Relaxed structures: MgZnSe2

Films of MgZnSe2 with (010) faces were cut to different thicknesses. Each has the bulk's composition, and bare surfaces. Indices refer to the conventional cell of the ordered crystal (Pmc21). On the hexagonal axes of the simpler crystal in which Mg and Zn aren't told apart, (010) is of the type {10-10}. The in-plane lattice was held at the bulk's, and all atoms relaxed.

The (010) surface of MgZnSe2 (Pmc21), 7.1 Å film, relaxed in HSE06:
8
Lattice="6.7238 0 0 0 4.1182 0 0 0 17.6837" pbc="T T F"
Se 4.146 0 6.253
Mg 6.443 0 7.169
Zn 3.531 2.059 7.434
Se 1.008 2.059 7.827
Se 4.37 2.059 9.856
Zn 0.169 2.059 10.25
Mg 3.081 0 10.515
Se 0.784 0 11.431

The (010) surface of MgZnSe2 (Pmc21), 7.1 Å film, relaxed in PBEsol:
8
Lattice="6.6796 0 0 0 4.0801 0 0 0 17.6837" pbc="T T F"
Se 4.117 0 6.229
Mg 6.326 0 7.361
Zn 3.535 2.04 7.414
Se 1.05 2.04 7.887
Se 4.39 2.04 9.797
Mg 2.987 0 10.322
Zn 0.195 2.04 10.27
Se 0.778 0 11.455

The (010) surface of MgZnSe2 (Pmc21), 7.1 Å film, relaxed in r2SCAN:
8
Lattice="6.7079 0 0 0 4.0998 0 0 0 17.6837" pbc="T T F"
Se 4.124 0 6.268
Mg 6.426 0 7.173
Zn 3.527 2.05 7.452
Se 1.016 2.05 7.826
Se 4.37 2.05 9.858
Zn 0.173 2.05 10.232
Mg 3.072 0 10.51
Se 0.77 0 11.416

The (010) surface of MgZnSe2 (Pmc21), 14.2 Å film, relaxed in HSE06:
16
Lattice="6.7238 0 0 0 4.1182 0 0 0 24.8003" pbc="T T F"
Se 4.052 0 6.269
Mg 6.384 0 7.056
Zn 3.479 2.059 7.484
Se 0.938 2.059 7.731
Se 4.314 2.059 9.881
Zn 0.065 2.059 10.062
Mg 3.444 0 11.124
Se 0.856 0 11.207
Se 4.218 0 13.594
Mg 0.083 0 13.676
Zn 3.427 2.059 14.738
Se 0.952 2.059 14.919
Se 4.3 2.059 17.069
Zn 0.117 2.059 17.316
Mg 3.022 0 17.745
Se 0.69 0 18.531

The (010) surface of MgZnSe2 (Pmc21), 14.2 Å film, relaxed in PBEsol:
16
Lattice="6.6796 0 0 0 4.0801 0 0 0 24.8003" pbc="T T F"
Se 3.993 0 6.279
Mg 6.289 0 7.182
Zn 3.457 2.04 7.5
Se 0.958 2.04 7.785
Se 4.316 2.04 9.857
Zn 0.087 2.04 10.078
Mg 3.431 0 11.113
Se 0.848 0 11.22
Se 4.188 0 13.581
Mg 0.091 0 13.687
Zn 3.426 2.04 14.723
Se 0.976 2.04 14.943
Se 4.298 2.04 17.015
Zn 0.117 2.04 17.301
Mg 2.949 0 17.619
Se 0.653 0 18.521

The (010) surface of MgZnSe2 (Pmc21), 14.2 Å film, relaxed in r2SCAN:
16
Lattice="6.7079 0 0 0 4.0998 0 0 0 24.8003" pbc="T T F"
Se 4.035 0 6.293
Mg 6.369 0 7.079
Zn 3.474 2.05 7.506
Se 0.949 2.05 7.752
Se 4.309 2.05 9.886
Zn 0.063 2.05 10.063
Mg 3.431 0 11.129
Se 0.847 0 11.205
Se 4.201 0 13.596
Mg 0.077 0 13.672
Zn 3.417 2.05 14.737
Se 0.956 2.05 14.914
Se 4.303 2.05 17.049
Zn 0.12 2.05 17.294
Mg 3.015 0 17.721
Se 0.681 0 18.507

The (010) surface of MgZnSe2 (Pmc21), 21.3 Å film, relaxed in HSE06:
24
Lattice="6.7238 0 0 0 4.1182 0 0 0 31.9169" pbc="T T F"
Se 4.027 0 6.255
Mg 6.364 0 7.025
Zn 3.458 2.059 7.472
Se 0.915 2.059 7.7
Se 4.29 2.059 9.869
Zn 0.041 2.059 10.028
Mg 3.427 0 11.121
Se 0.836 0 11.167
Mg 0.042 0 13.622
Se 4.187 0 13.596
Se 0.937 2.059 14.846
Zn 3.414 2.059 14.766
Se 4.299 2.059 17.071
Zn 0.052 2.059 17.151
Se 0.825 0 18.321
Mg 3.404 0 18.295
Se 4.198 0 20.75
Mg 0.065 0 20.796
Zn 3.402 2.059 21.889
Se 0.928 2.059 22.048
Se 4.277 2.059 24.217
Zn 0.096 2.059 24.445
Mg 3.002 0 24.892
Se 0.665 0 25.662

The (010) surface of MgZnSe2 (Pmc21), 21.3 Å film, relaxed in PBEsol:
24
Lattice="6.6796 0 0 0 4.0801 0 0 0 31.9169" pbc="T T F"
Se 3.964 0 6.29
Mg 6.267 0 7.169
Zn 3.434 2.04 7.513
Se 0.932 2.04 7.771
Se 4.287 2.04 9.871
Zn 0.058 2.04 10.061
Mg 3.411 0 11.136
Se 0.826 0 11.197
Mg 0.045 0 13.649
Se 4.151 0 13.611
Zn 3.399 2.04 14.768
Se 0.954 2.04 14.879
Se 4.294 2.04 17.038
Zn 0.059 2.04 17.149
Se 0.811 0 18.306
Mg 3.385 0 18.268
Se 4.166 0 20.72
Mg 0.072 0 20.781
Zn 3.398 2.04 21.856
Se 0.947 2.04 22.046
Se 4.272 2.04 24.146
Zn 0.094 2.04 24.404
Mg 2.927 0 24.747
Se 0.624 0 25.627

The (010) surface of MgZnSe2 (Pmc21), 21.3 Å film, relaxed in r2SCAN:
24
Lattice="6.7079 0 0 0 4.0998 0 0 0 31.9169" pbc="T T F"
Se 4.01 0 6.291
Mg 6.347 0 7.063
Zn 3.452 2.05 7.506
Se 0.925 2.05 7.733
Se 4.285 2.05 9.886
Zn 0.039 2.05 10.043
Mg 3.415 0 11.138
Se 0.829 0 11.179
Mg 0.04 0 13.633
Se 4.172 0 13.61
Zn 3.405 2.05 14.773
Se 0.942 2.05 14.857
Zn 0.051 2.05 17.144
Se 4.296 2.05 17.06
Se 0.818 0 18.307
Mg 3.394 0 18.284
Se 4.183 0 20.738
Mg 0.061 0 20.779
Zn 3.393 2.05 21.874
Se 0.932 2.05 22.031
Se 4.279 2.05 24.184
Zn 0.098 2.05 24.411
Mg 2.993 0 24.854
Se 0.656 0 25.626
